Relaxed structures: NiVBiO6

In NiVBiO6, every Bi atom was replaced by As or Sb. Each began in the structure of NiVBiO6, and the atoms and the lattice relaxed within its symmetry.

NiVSbO6 (Cc), held on the lattice of NiVBiO6, spin-polarized, relaxed in PBEsol:
{"group": "Cc", "cell": {"a": 10.359, "b": 9.305, "c": 5.505, "beta": 111.94}, "sites": [["Ni", "4a", 0.4951, 0.4147, 0.7554], ["O", "4a", 0.0975, 0.064, 0.6342], ["O", "4a", 0.1482, 0.468, 0.9415], ["O", "4a", 0.1543, 0.2336, 0.3019], ["O", "4a", 0.3599, 0.2906, 0.8192], ["O", "4a", 0.374, 0.0171, 0.4794], ["O", "4a", 0.3801, 0.4169, 0.3747], ["Sb", "4a", 0.2841, 0.1133, 0.6811], ["V", "4a", 0.2067, 0.4056, 0.2625]]}
